Relaxed structures: ZrPd6Ga

The Ga and Zr atoms of ZrPd6Ga were arranged in different patterns on the sites that they share. All patterns used one cell of 24 atoms with 6 of these sites, and the atoms and the lattice relaxed.

ZrPd6Ga (Cmmm), P4/mmm order, relaxed in r2SCAN:
{"group": "Cmmm", "cell": {"a": 5.611, "b": 5.613, "c": 7.795}, "sites": [["Ga", "2d", 0, 0, 0.5], ["Pd", "2b", 0, 0.5, 0], ["Pd", "2c", 0, 0.5, 0.5], ["Pd", "8m", 0.25, 0.25, 0.2561], ["Zr", "2a", 0, 0, 0]]}

ZrPd6Ga (started in Cmmm), P4/mmm order, relaxed in PBEsol (doubtful: it relaxed to a cell whose proportions differ from the given one's by over 8%):
{"group": "P4/mmm", "cell": {"a": 3.941, "c": 7.734}, "sites": [["Ga", "1b", 0, 0, 0.5], ["Pd", "1c", 0.5, 0.5, 0], ["Pd", "1d", 0.5, 0.5, 0.5], ["Pd", "4i", 0, 0.5, 0.2559], ["Zr", "1a", 0, 0, 0]]}

ZrPd6Ga (Cmmm), Cmmm order, relaxed in PBEsol (doubtful: it relaxed to a cell whose proportions differ from the given one's by over 8%):
{"group": "Cmmm", "cell": {"a": 5.561, "b": 16.712, "c": 7.769}, "sites": [["Ga", "2a", 0, 0, 0], ["Ga", "4j", 0, 0.3408, 0.5], ["Pd", "2b", 0, 0.5, 0], ["Pd", "2c", 0, 0.5, 0.5], ["Pd", "4i", 0, 0.1665, 0], ["Pd", "4j", 0, 0.1643, 0.5], ["Pd", "8m", 0.25, 0.25, 0.2592], ["Pd", "16r", 0.2498, 0.083, 0.248], ["Zr", "2d", 0, 0, 0.5], ["Zr", "4i", 0, 0.3286, 0]]}
